MoRu3Ge2 (P4/mmm)

MoRu3Ge2 was derived from MoRu3Si2 (P4/mmm) by replacing Si by Ge.

Our DFT code relaxed the cell in r2SCAN, with our DFT code's soft PAW datasets, plane waves to 500 eV, Gaussian smearing of 0.1 eV. A copy was also relaxed with the hybrid HSE06 (our DFT code), PBEsol (our DFT code) and the machine-learned potential PET-OMAD-S.

Computing times, on virtual CPUs of a shared AMD EPYC server
Method | k-points | One run
r2SCAN (our DFT code) | 13×13×4 | 40 s on 1 CPU
r2SCAN (VASP) | 13×13×4 | not given
PBEsol (our DFT code) | 13×13×4 | 29 s on 1 CPU
rSCAN (VASP) | 13×13×4 | not given
HSE06 (our DFT code) | 11×11×3 | 35 s on 4 CPUs
HSE12s (our DFT code) | 11×11×3 | 34 s on 4 CPUs
PET-OMAD-S | n/a | under 1 s on 1 CPU
One run is the wall time to compute the 6-atom cell from scratch, at fixed geometry with those k-points, plus any analysis of its bands, orbitals and charges, which differs between methods.

HSE06 tends to make a metal's bands too wide and its moments too large, so a GGA is often nearer to measurement. The density of states is a broadened average over interpolated bands, and can be 20% or more from the value at the Fermi level itself.

The crystal is tetragonal (P4/mmm). Its primitive cell in JSON:
{"lattice_angstrom": [[2.9409, 0.0, 0.0], [0.0, 2.9409, 0.0], [0.0, 0.0, 9.6278]], "species": ["Ge", "Ge", "Mo", "Ru", "Ru", "Ru"], "fractional": [[0.0, 0.0, 0.3388], [0.0, 0.0, 0.6612], [0.0, 0.0, 0.0], [0.5, 0.5, 0.5], [0.5, 0.5, 0.1873], [0.5, 0.5, 0.8127]]}

Property | r2SCAN | HSE06 | PBEsol | PET-OMAD-S
Formation energy (eV/atom) | −0.133 | −0.260 | −0.185 | −0.193
Volume per atom (Å³) | 13.88 | 13.65 | 13.72 | 13.70
Bulk modulus (GPa) | n/a | 279 | 265 | 248
Density of states at E_F (states/eV per atom) | 0.49 | 0.38 | 0.55 | n/a
Shear modulus (GPa) | n/a | 102 | 112 | 113
Debye temperature from elasticity (K) | n/a | 425 | 445 | 446
Highest phonon at Γ (cm⁻¹) | 263 | 276 | 264 | 262

It has no band gap in r2SCAN, and the states at the Fermi level are mainly Ru d and Mo d. It has none in HSE06 or HSE12s either.

At 0 K, r2SCAN finds no imaginary vibration at the zone centre.